Relaxed structures: Mg2Cd2S3Se

Films of Mg2Cd2S3Se with (010) faces were cut to different thicknesses. Each has the bulk's composition, and bare surfaces. Indices refer to the conventional cell of the ordered crystal (Cm). The in-plane lattice was held at the bulk's, and all atoms relaxed.

Mg2Cd2S3Se (Cm), relaxed in HSE06:
{"group": "Cm", "cell": {"a": 15.209, "b": 4.143, "c": 7.168, "beta": 118.1}, "sites": [["Cd", "2a", 0.2571, 0.5, 0.4282], ["Cd", "2a", 0.4927, 0.5, 0.3344], ["Mg", "2a", 0.0019, 0.5, 0.8238], ["Mg", "2a", 0.2487, 0, 0.9133], ["S", "2a", 0.0627, 0, 0.7347], ["S", "2a", 0.3031, 0.5, 0.1278], ["S", "2a", 0.3186, 0, 0.6621], ["Se", "2a", 0.0612, 0.5, 0.2217]]}

Mg2Cd2S3Se (Cm), relaxed in PBEsol:
{"group": "Cm", "cell": {"a": 15.099, "b": 4.122, "c": 7.111, "beta": 117.95}, "sites": [["Cd", "2a", 0.2566, 0.5, 0.0849], ["Cd", "2a", 0.4925, 0.5, 0.6506], ["Mg", "2a", 0.0018, 0.5, 0.1815], ["Mg", "2a", 0.2492, 0, 0.5844], ["S", "2a", 0.0631, 0, 0.3921], ["S", "2a", 0.3037, 0.5, 0.4769], ["S", "2a", 0.318, 0, 0.976], ["Se", "2a", 0.0611, 0.5, 0.8996]]}

Mg2Cd2S3Se (Cm), relaxed in r2SCAN+D3(BJ)-ATM:
{"group": "Cm", "cell": {"a": 15.136, "b": 4.121, "c": 7.128, "beta": 118.01}, "sites": [["Cd", "2a", 0.0078, 0, 0.6657], ["Cd", "2a", 0.2427, 0, 0.5714], ["Mg", "2a", 0.2516, 0.5, 0.0873], ["Mg", "2a", 0.4979, 0, 0.176], ["S", "2a", 0.181, 0.5, 0.3372], ["S", "2a", 0.1973, 0, 0.8733], ["S", "2a", 0.4372, 0.5, 0.265], ["Se", "2a", 0.4385, 0, 0.7782]]}

The (010) surface of Mg2Cd2S3Se (Cm), 4.1 Å film, relaxed in HSE06:
16
Lattice="13.4165 0.0193 0 -0.0078 7.1677 0 0 0 15.0608" pbc="T T F"
Se 0.894 1.219 5.978
S 4.385 5.875 6.312
S 10.946 5.994 6.54
S 7.708 1.301 6.64
Cd 3.249 0.795 6.936
Mg 13.237 6.379 7.004
Mg 9.928 0.818 7.308
Cd 6.59 6.371 7.293
Cd 13.302 2.796 7.768
Mg 3.216 4.392 7.753
Mg 6.532 2.786 8.057
Cd 9.953 4.388 8.125
S 0.996 4.876 8.421
S 4.241 2.401 8.521
S 11.097 2.301 8.749
Se 7.598 4.813 9.083

The (010) surface of Mg2Cd2S3Se (Cm), 4.1 Å film, relaxed in PBEsol:
16
Lattice="13.3372 -0.0002 0 -0.018 7.1114 0 0 0 15.0608" pbc="T T F"
Se 0.92 1.229 6.007
S 4.332 5.82 6.322
S 10.888 5.922 6.475
S 7.64 1.276 6.566
Cd 3.24 0.78 7.01
Mg 13.158 6.322 7.049
Mg 9.849 0.779 7.281
Cd 6.53 6.316 7.288
Cd 13.208 2.761 7.773
Mg 3.171 4.335 7.78
Mg 6.499 2.767 8.012
Cd 9.899 4.336 8.051
S 0.963 4.832 8.495
S 4.228 2.366 8.586
S 11.01 2.264 8.739
Se 7.58 4.784 9.054

The (010) surface of Mg2Cd2S3Se (Cm), 4.1 Å film, relaxed in r2SCAN:
16
Lattice="13.4158 0.0264 0 -0.0039 7.16 0 0 0 15.0608" pbc="T T F"
Se 0.903 1.228 5.979
S 4.385 5.859 6.315
S 10.953 5.985 6.521
S 7.706 1.314 6.631
Cd 3.249 0.787 6.956
Mg 13.24 6.39 7.005
Mg 9.924 0.812 7.299
Cd 6.589 6.377 7.295
Cd 13.299 2.811 7.766
Mg 3.214 4.379 7.762
Mg 6.534 2.797 8.056
Cd 9.955 4.38 8.105
S 0.996 4.881 8.429
S 4.247 2.392 8.54
S 11.095 2.292 8.746
Se 7.608 4.821 9.082

The (010) surface of Mg2Cd2S3Se (Cm), 4.1 Å film, relaxed in r2SCAN+D3(BJ)-ATM:
16
Lattice="13.3626 0.0266 0 -0.0038 7.128 0 0 0 15.0608" pbc="T T F"
Se 0.901 1.239 5.974
S 4.368 5.814 6.307
S 10.909 5.944 6.503
S 7.674 1.327 6.615
Cd 3.238 0.774 6.959
Mg 13.187 6.37 7.002
Mg 9.883 0.8 7.289
Cd 6.564 6.357 7.285
Cd 13.248 2.806 7.775
Mg 3.199 4.351 7.771
Mg 6.507 2.793 8.059
Cd 9.917 4.351 8.102
S 0.991 4.877 8.446
S 4.23 2.366 8.558
S 11.051 2.263 8.754
Se 7.58 4.816 9.087

The (010) surface of Mg2Cd2S3Se (Cm), 6.2 Å film, relaxed in HSE06:
24
Lattice="13.4165 0.0193 0 -0.0078 7.1677 0 0 0 17.1216" pbc="T T F"
Se 0.793 1.418 6.227
S 4.136 5.8 6.448
S 10.993 5.951 6.41
S 7.621 1.282 6.463
Cd 3.213 0.87 6.839
Mg 9.927 0.856 6.841
Cd 6.509 6.297 6.793
Mg 13.284 6.34 6.822
Mg 6.83 2.272 8.561
S 10.91 2.284 8.561
S 4.31 2.385 8.561
Cd 0.093 2.459 8.561
Mg 3.457 4.745 8.561
Se 7.628 4.713 8.561
Cd 10.3 4.797 8.561
S 0.911 4.956 8.561
Cd 3.213 0.87 10.283
Mg 9.927 0.856 10.28
Cd 6.509 6.297 10.329
Mg 13.284 6.34 10.299
S 7.621 1.282 10.659
S 4.136 5.8 10.674
S 10.993 5.951 10.712
Se 0.793 1.418 10.895

The (010) surface of Mg2Cd2S3Se (Cm), 6.2 Å film, relaxed in PBEsol:
24
Lattice="13.3372 -0.0002 0 -0.018 7.1114 0 0 0 17.1216" pbc="T T F"
Se 0.793 1.433 6.231
S 7.567 1.284 6.444
S 4.102 5.738 6.439
S 10.915 5.854 6.396
Cd 6.442 6.274 6.842
Mg 13.199 6.278 6.836
Cd 3.175 0.83 6.887
Mg 9.863 0.817 6.854
Mg 6.803 2.244 8.561
S 4.29 2.349 8.561
S 10.852 2.26 8.561
Cd 0.091 2.425 8.561
Mg 3.434 4.698 8.561
Se 7.596 4.686 8.561
Cd 10.255 4.759 8.561
S 0.903 4.898 8.561
Cd 3.175 0.83 10.235
Mg 9.863 0.817 10.268
Cd 6.442 6.274 10.28
Mg 13.199 6.278 10.286
S 7.567 1.284 10.677
S 4.102 5.738 10.683
S 10.915 5.854 10.726
Se 0.793 1.433 10.891

The (010) surface of Mg2Cd2S3Se (Cm), 6.2 Å film, relaxed in r2SCAN:
24
Lattice="13.4158 0.0264 0 -0.0039 7.16 0 0 0 17.1216" pbc="T T F"
Se 0.796 1.422 6.224
S 4.136 5.785 6.449
S 10.999 5.946 6.402
S 7.617 1.293 6.462
Mg 9.924 0.86 6.837
Cd 6.503 6.306 6.814
Mg 13.29 6.34 6.814
Cd 3.209 0.861 6.857
Mg 6.833 2.283 8.561
S 10.912 2.282 8.561
S 4.317 2.387 8.561
Cd 0.095 2.452 8.561
Mg 3.449 4.735 8.561
Se 7.645 4.714 8.561
Cd 10.318 4.8 8.561
S 0.911 4.952 8.561
Cd 3.209 0.861 10.265
Mg 9.924 0.86 10.285
Cd 6.503 6.306 10.308
Mg 13.29 6.34 10.307
S 7.617 1.293 10.659
S 4.136 5.785 10.673
S 10.999 5.946 10.72
Se 0.796 1.422 10.898

The (010) surface of Mg2Cd2S3Se (Cm), 6.2 Å film, relaxed in r2SCAN+D3(BJ)-ATM:
24
Lattice="13.3626 0.0266 0 -0.0038 7.128 0 0 0 17.1216" pbc="T T F"
Se 0.79 1.431 6.22
S 4.113 5.747 6.445
S 10.954 5.908 6.396
S 7.583 1.296 6.458
Mg 9.885 0.853 6.834
Cd 6.476 6.276 6.813
Mg 13.239 6.318 6.812
Cd 3.196 0.856 6.856
Mg 6.809 2.272 8.561
S 10.87 2.265 8.561
Cd 0.099 2.446 8.561
S 4.303 2.372 8.561
Mg 3.435 4.71 8.561
Se 7.619 4.696 8.561
Cd 10.286 4.777 8.561
S 0.909 4.939 8.561
Cd 3.196 0.856 10.266
Mg 9.885 0.853 10.287
Cd 6.476 6.276 10.309
Mg 13.239 6.318 10.31
S 7.583 1.296 10.664
S 4.113 5.747 10.676
S 10.954 5.908 10.726
Se 0.79 1.431 10.901

The (010) surface of Mg2Cd2S3Se (Cm), 8.2 Å film, relaxed in HSE06:
32
Lattice="13.4165 0.0193 0 -0.0078 7.1677 0 0 0 19.1825" pbc="T T F"
Se 0.788 1.335 6.096
S 4.127 5.841 6.4
S 10.983 5.979 6.434
S 7.619 1.285 6.475
Cd 3.171 0.879 6.913
Cd 6.464 6.338 6.902
Mg 13.26 6.352 6.947
Mg 9.884 0.831 7.001
Cd 0.033 2.47 8.323
Mg 3.43 4.741 8.438
Mg 6.787 2.325 8.484
Cd 10.225 4.762 8.472
S 10.894 2.3 8.647
S 4.301 2.412 8.553
S 0.91 4.874 8.57
Se 7.579 4.763 8.666
Se 0.874 1.169 10.516
S 4.182 5.874 10.535
S 7.622 1.299 10.613
S 11.006 6.005 10.629
Cd 3.52 1.169 10.71
Mg 10.142 1.167 10.745
Mg 0.075 5.9 10.699
Cd 6.738 6.063 10.859
Mg 6.556 2.759 12.236
Mg 3.172 4.405 12.181
Cd 13.176 2.763 12.28
Cd 9.875 4.473 12.269
S 4.278 2.385 12.748
S 0.907 4.859 12.707
S 10.839 2.267 12.783
Se 7.492 4.929 13.086

The (010) surface of Mg2Cd2S3Se (Cm), 8.2 Å film, relaxed in PBEsol:
32
Lattice="13.3372 -0.0002 0 -0.018 7.1114 0 0 0 19.1825" pbc="T T F"
Se 0.79 1.351 6.115
S 7.564 1.272 6.441
S 4.09 5.789 6.394
S 10.908 5.883 6.429
Cd 6.396 6.305 6.95
Cd 3.132 0.845 6.975
Mg 9.809 0.78 7.03
Mg 13.165 6.308 7.005
Cd 0.031 2.453 8.335
Mg 3.413 4.699 8.442
Mg 6.755 2.289 8.468
Cd 10.165 4.712 8.477
S 4.278 2.377 8.571
S 0.909 4.826 8.597
S 10.837 2.273 8.65
Se 7.534 4.727 8.672
Se 0.875 1.171 10.51
S 4.159 5.829 10.532
S 7.587 1.271 10.585
S 10.938 5.933 10.611
Mg 10.091 1.143 10.74
Cd 3.505 1.156 10.706
Mg 0.077 5.845 10.715
Cd 6.691 6.009 10.847
Cd 13.074 2.749 12.233
Mg 6.506 2.752 12.178
Mg 3.132 4.336 12.152
Cd 9.792 4.401 12.207
S 0.886 4.828 12.741
S 10.768 2.233 12.788
S 4.248 2.328 12.753
Se 7.45 4.906 13.068

The (010) surface of Mg2Cd2S3Se (Cm), 8.2 Å film, relaxed in r2SCAN:
32
Lattice="13.4158 0.0264 0 -0.0039 7.16 0 0 0 19.1825" pbc="T T F"
Se 0.79 1.34 6.095
S 4.125 5.831 6.403
S 10.988 5.97 6.423
S 7.617 1.293 6.475
Cd 3.163 0.873 6.94
Cd 6.454 6.348 6.925
Mg 13.265 6.352 6.937
Mg 9.882 0.83 6.996
Cd 0.036 2.465 8.326
Mg 3.425 4.734 8.442
Mg 6.791 2.333 8.486
Cd 10.238 4.762 8.469
S 10.896 2.297 8.646
S 4.309 2.414 8.56
S 0.91 4.871 8.569
Se 7.592 4.764 8.668
Se 0.886 1.171 10.514
S 4.186 5.863 10.536
S 7.62 1.304 10.614
S 11.014 6.007 10.623
Cd 3.532 1.168 10.713
Mg 10.135 1.167 10.74
Mg 0.081 5.9 10.697
Cd 6.741 6.059 10.856
Mg 6.559 2.759 12.245
Mg 3.173 4.397 12.187
Cd 9.868 4.466 12.242
Cd 13.164 2.781 12.257
S 0.907 4.86 12.707
S 10.834 2.264 12.779
S 4.282 2.377 12.76
Se 7.496 4.934 13.088

The (010) surface of Mg2Cd2S3Se (Cm), 8.2 Å film, relaxed in r2SCAN+D3(BJ)-ATM:
32
Lattice="13.3626 0.0266 0 -0.0038 7.128 0 0 0 19.1825" pbc="T T F"
Se 0.786 1.347 6.091
S 4.103 5.794 6.403
S 10.943 5.933 6.417
S 7.583 1.298 6.474
Cd 3.148 0.867 6.949
Cd 6.426 6.322 6.933
Mg 13.213 6.329 6.938
Mg 9.842 0.822 6.998
Cd 0.036 2.459 8.325
Mg 3.411 4.709 8.445
Mg 6.768 2.326 8.489
Cd 10.203 4.737 8.469
S 4.294 2.399 8.567
S 0.908 4.856 8.572
S 10.853 2.279 8.651
Se 7.565 4.748 8.676
Se 0.885 1.171 10.506
S 4.17 5.83 10.532
S 7.592 1.305 10.61
S 10.974 5.977 10.615
Cd 3.523 1.16 10.714
Mg 10.094 1.158 10.738
Mg 0.085 5.877 10.694
Cd 6.715 6.036 10.857
Mg 6.534 2.751 12.245
Cd 13.109 2.771 12.249
Mg 3.159 4.373 12.184
Cd 9.828 4.444 12.234
S 0.9 4.848 12.708
S 10.787 2.243 12.779
S 4.264 2.356 12.766
Se 7.465 4.924 13.091

The (010) surface of Mg2Cd2S3Se (Cm), 10.3 Å film, relaxed in HSE06:
40
Lattice="13.4165 0.0193 0 -0.0078 7.1677 0 0 0 21.2433" pbc="T T F"
Se 0.762 1.372 6.144
S 4.074 5.834 6.45
S 10.976 5.973 6.417
S 7.593 1.291 6.465
Cd 6.431 6.341 6.804
Mg 9.869 0.83 6.937
Cd 3.146 0.889 6.916
Mg 13.248 6.358 6.919
Cd 0.02 2.47 8.402
Mg 6.787 2.288 8.522
S 4.3 2.427 8.541
Se 7.583 4.72 8.491
Mg 3.414 4.755 8.526
Cd 10.23 4.787 8.493
S 10.876 2.312 8.578
S 0.899 4.887 8.554
Se 0.847 1.222 10.622
Cd 3.496 1.192 10.622
S 7.61 1.227 10.622
Mg 10.121 1.178 10.622
Mg 0.061 5.923 10.622
S 4.15 5.884 10.622
Cd 6.718 5.988 10.622
S 11.01 6.023 10.622
Mg 6.787 2.288 12.721
S 10.876 2.312 12.666
S 4.3 2.427 12.703
Mg 3.414 4.755 12.717
Cd 10.23 4.787 12.75
S 0.899 4.887 12.689
Cd 0.02 2.47 12.841
Se 7.583 4.72 12.752
Mg 9.869 0.83 14.306
Cd 3.146 0.889 14.327
Mg 13.248 6.358 14.325
Cd 6.431 6.341 14.439
S 7.593 1.291 14.778
S 4.074 5.834 14.794
S 10.976 5.973 14.827
Se 0.762 1.372 15.1

The (010) surface of Mg2Cd2S3Se (Cm), 10.3 Å film, relaxed in PBEsol:
40
Lattice="13.3372 -0.0002 0 -0.018 7.1114 0 0 0 21.2433" pbc="T T F"
Se 0.765 1.385 6.161
S 10.893 5.879 6.416
S 7.533 1.293 6.454
S 4.036 5.774 6.45
Cd 6.359 6.32 6.865
Cd 3.107 0.849 6.983
Mg 9.792 0.784 6.969
Mg 13.152 6.306 6.958
Cd 0.02 2.443 8.415
Mg 6.753 2.258 8.534
Mg 3.397 4.709 8.537
Se 7.54 4.691 8.502
Cd 10.17 4.742 8.506
S 10.818 2.29 8.579
S 4.275 2.389 8.56
S 0.895 4.832 8.562
Se 0.839 1.215 10.622
Cd 3.469 1.174 10.622
S 7.58 1.205 10.622
Mg 10.078 1.16 10.622
S 4.131 5.842 10.622
Mg 0.061 5.858 10.622
Cd 6.675 5.938 10.622
S 10.938 5.948 10.622
Mg 6.753 2.258 12.71
S 10.818 2.29 12.664
S 4.275 2.389 12.683
Mg 3.397 4.709 12.706
Se 7.54 4.691 12.741
Cd 10.17 4.742 12.737
S 0.895 4.832 12.682
Cd 0.02 2.443 12.828
Cd 3.107 0.849 14.261
Mg 9.792 0.784 14.274
Mg 13.152 6.306 14.285
Cd 6.359 6.32 14.379
S 7.533 1.293 14.789
S 4.036 5.774 14.793
S 10.893 5.879 14.827
Se 0.765 1.385 15.083

The (010) surface of Mg2Cd2S3Se (Cm), 10.3 Å film, relaxed in r2SCAN:
40
Lattice="13.4158 0.0264 0 -0.0039 7.16 0 0 0 21.2433" pbc="T T F"
Se 0.764 1.376 6.143
S 10.98 5.964 6.41
S 7.591 1.3 6.466
S 4.071 5.822 6.453
Cd 6.42 6.354 6.828
Mg 9.867 0.83 6.934
Cd 3.138 0.882 6.942
Mg 13.252 6.357 6.912
Cd 0.022 2.465 8.405
Mg 6.791 2.297 8.524
S 4.307 2.428 8.546
Mg 3.41 4.747 8.53
Se 7.594 4.723 8.493
Cd 10.241 4.787 8.496
S 10.877 2.31 8.577
S 0.9 4.883 8.555
Se 0.853 1.221 10.622
Cd 3.502 1.187 10.622
S 7.61 1.235 10.622
Mg 10.117 1.184 10.622
Mg 0.064 5.919 10.622
S 4.155 5.874 10.622
Cd 6.723 5.989 10.622
S 11.015 6.025 10.622
Mg 6.791 2.297 12.719
S 10.877 2.31 12.666
S 4.307 2.428 12.697
Mg 3.41 4.747 12.713
Se 7.594 4.723 12.75
Cd 10.241 4.787 12.747
S 0.9 4.883 12.688
Cd 0.022 2.465 12.838
Mg 9.867 0.83 14.309
Cd 3.138 0.882 14.301
Mg 13.252 6.357 14.332
Cd 6.42 6.354 14.415
S 7.591 1.3 14.777
S 4.071 5.822 14.79
S 10.98 5.964 14.833
Se 0.764 1.376 15.1

The (010) surface of Mg2Cd2S3Se (Cm), 10.3 Å film, relaxed in r2SCAN+D3(BJ)-ATM:
40
Lattice="13.3626 0.0266 0 -0.0038 7.128 0 0 0 21.2433" pbc="T T F"
Se 0.757 1.384 6.146
S 10.936 5.926 6.41
S 7.557 1.303 6.467
S 4.047 5.785 6.456
Cd 6.392 6.325 6.835
Mg 9.827 0.822 6.938
Mg 13.202 6.333 6.915
Cd 3.124 0.877 6.951
Cd 0.023 2.459 8.413
Mg 6.768 2.287 8.53
Mg 3.397 4.724 8.536
Se 7.567 4.704 8.5
Cd 10.206 4.764 8.503
S 10.833 2.293 8.584
S 4.294 2.416 8.553
S 0.898 4.867 8.562
Se 0.851 1.221 10.622
Cd 3.491 1.18 10.622
S 7.581 1.232 10.622
Mg 10.075 1.175 10.622
S 4.137 5.843 10.622
Mg 0.067 5.897 10.622
Cd 6.695 5.964 10.622
S 10.974 5.995 10.622
Mg 6.768 2.287 12.713
S 10.833 2.293 12.66
S 4.294 2.416 12.691
Mg 3.397 4.724 12.707
Se 7.567 4.704 12.743
Cd 10.206 4.764 12.74
S 0.898 4.867 12.682
Cd 0.023 2.459 12.83
Mg 9.827 0.822 14.306
Cd 3.124 0.877 14.292
Mg 13.202 6.333 14.328
Cd 6.392 6.325 14.408
S 7.557 1.303 14.776
S 4.047 5.785 14.788
S 10.936 5.926 14.833
Se 0.757 1.384 15.097
